Relaxed structures: BiSb3Se4Te2

One point defect at a time was put into a sheet of BiSb3Se4Te2: Bi-on-Se antisite (site 2 of 4); Sb vacancy (site 1 of 3); Sb vacancy (site 3 of 3). The perfect cell has 20 atoms. Its lattice was held, and the atoms relaxed.

A sheet of BiSb3Se4Te2, relaxed in r2SCAN (VASP):
20
Lattice="4.1401 7.241 0 -8.2802 0 0 0 0 20.2057" pbc="T T F"
Se -6.21 1.103 6.493
Se -2.07 1.103 6.493
Se -4.14 4.909 6.472
Se 0 4.909 6.472
Sb -2.07 6.077 7.863
Sb 2.07 6.077 7.863
Bi -4.14 2.367 8.154
Bi 0 2.367 8.154
Te -4.14 7.212 10.119
Te 0 7.212 10.119
Te -2.07 3.637 10.172
Te 2.07 3.637 10.172
Sb -6.21 1.28 12.035
Sb -2.07 1.28 12.035
Sb -4.14 4.813 12.405
Sb 0 4.813 12.405
Se -4.14 2.442 13.654
Se 0 2.442 13.654
Se -2.07 5.985 13.763
Se 2.07 5.985 13.763

A neutral Bi-on-Se antisite (site 2 of 4) in a sheet of BiSb3Se4Te2, 20-atom cell, spin-polarized, relaxed in r2SCAN (VASP):
20
Lattice="4.1401 7.241 0 -8.2802 0 0 0 0 20.2057" pbc="T T F"
Se -2.07 1.103 6.428
Se -4.164 4.906 6.435
Se 0.024 4.906 6.435
Se -6.21 1.097 6.495
Sb 2.07 6.041 7.718
Sb -2.07 6.097 7.966
Bi -4.134 2.385 8.102
Bi -0.006 2.385 8.102
Te 2.07 3.639 10.138
Te -2.07 3.653 10.086
Te -4.153 7.203 10.1
Te 0.012 7.203 10.1
Sb -6.21 1.203 11.791
Sb -2.07 1.311 12.272
Sb -4.088 4.788 12.43
Sb -0.053 4.788 12.43
Se -4.081 2.439 13.684
Se -0.059 2.439 13.684
Se -2.07 5.966 13.732
Bi 2.07 6.097 14.133

A neutral Bi-on-Se antisite (site 2 of 4) in a sheet of BiSb3Se4Te2, 20-atom cell, spin-polarized, relaxed in PBEsol (VASP):
20
Lattice="4.1037 7.1215 0 -8.2074 0 0 0 0 20.2057" pbc="T T F"
Se -6.156 1.098 6.499
Se -2.052 1.09 6.469
Se -4.125 4.839 6.498
Se 0.022 4.839 6.498
Sb 2.052 5.952 7.908
Sb -2.052 5.967 8.037
Bi -4.106 2.361 8.077
Bi 0.003 2.361 8.077
Te -2.052 3.596 10.089
Te -4.114 7.083 10.126
Te 0.011 7.083 10.126
Te 2.052 3.599 10.16
Sb -6.156 1.189 11.984
Sb -2.052 1.214 12.179
Sb -4.08 4.725 12.279
Sb -0.023 4.725 12.279
Se -4.077 2.373 13.632
Se -0.027 2.373 13.632
Se -2.052 5.906 13.657
Bi 2.052 5.966 14.054

A neutral Sb vacancy (site 1 of 3) in a sheet of BiSb3Se4Te2, 20-atom cell, relaxed in r2SCAN (VASP):
19
Lattice="4.1401 7.241 0 -8.2802 0 0 0 0 20.2057" pbc="T T F"
Se -6.216 0.848 6.466
Se -2.064 0.848 6.466
Se -4.14 4.935 6.514
Se 0 4.919 6.481
Bi 0 2.364 7.924
Bi -4.14 2.289 8.028
Sb -2.058 5.953 8.064
Sb 2.058 5.953 8.064
Te -2.043 3.581 9.908
Te 2.043 3.581 9.908
Te 0 7.119 9.892
Te -4.14 7.215 9.974
Sb -4.14 5.16 12.352
Sb -6.3 1.345 12.52
Sb -1.98 1.345 12.52
Se -2.113 6.215 13.621
Se 2.113 6.215 13.621
Se -4.14 2.471 13.847
Se 0 2.482 13.817

A neutral Sb vacancy (site 1 of 3) in a sheet of BiSb3Se4Te2, 20-atom cell, relaxed in PBEsol (VASP):
19
Lattice="4.1037 7.1215 0 -8.2074 0 0 0 0 20.2057" pbc="T T F"
Se -6.132 0.908 6.528
Se -2.076 0.908 6.528
Se 0 4.907 6.54
Se -4.104 4.85 6.598
Bi 0 2.338 7.933
Sb -2.034 5.887 8.149
Sb 2.034 5.887 8.149
Bi -4.104 2.294 8.183
Te 0 0.055 10.046
Te -1.976 3.537 10.028
Te 1.976 3.537 10.028
Te 0 6.993 10.021
Sb -4.104 4.939 12.223
Sb -6.255 1.253 12.348
Sb -1.952 1.253 12.348
Se -2.065 6.006 13.5
Se 2.065 6.006 13.5
Se 0 2.414 13.653
Se -4.104 2.51 13.682

A neutral Sb vacancy (site 3 of 3) in a sheet of BiSb3Se4Te2, 20-atom cell, spin-polarized, relaxed in r2SCAN (VASP):
19
Lattice="4.1401 7.241 0 -8.2802 0 0 0 0 20.2057" pbc="T T F"
Se -6.21 1.102 6.334
Se -2.07 1.198 6.468
Se -4.104 4.886 6.471
Se -0.036 4.886 6.471
Sb -2.07 5.944 7.664
Bi -4.045 2.468 7.76
Bi -0.096 2.468 7.76
Te -2.07 3.589 10.303
Te 2.07 3.683 10.393
Te 0.07 7.2 10.377
Te 4.07 7.2 10.377
Sb -6.21 1.203 12.147
Sb -2.07 1.194 12.19
Sb -4.18 4.848 12.274
Sb 0.04 4.848 12.274
Se -4.275 2.32 13.741
Se 0.135 2.32 13.741
Se 2.07 6.026 13.77
Se -2.07 6.208 13.761

A neutral Sb vacancy (site 3 of 3) in a sheet of BiSb3Se4Te2, 20-atom cell, spin-polarized, relaxed in PBEsol (VASP):
19
Lattice="4.1037 7.1215 0 -8.2074 0 0 0 0 20.2057" pbc="T T F"
Se -6.156 1.102 6.431
Se -2.052 1.18 6.51
Se -4.115 4.885 6.66
Se 0.011 4.885 6.66
Bi -4.012 2.42 7.866
Bi -0.091 2.42 7.866
Sb -2.052 5.892 7.856
Te -2.052 3.546 10.286
Te 2.052 3.66 10.291
Te 0.129 7.038 10.267
Te 3.975 7.038 10.267
Sb -6.156 1.161 11.946
Sb -2.052 1.155 12.18
Sb -4.135 4.741 12.234
Sb 0.031 4.741 12.234
Se -4.265 2.263 13.649
Se 0.161 2.263 13.649
Se -2.052 6.073 13.668
Se 2.052 5.912 13.751
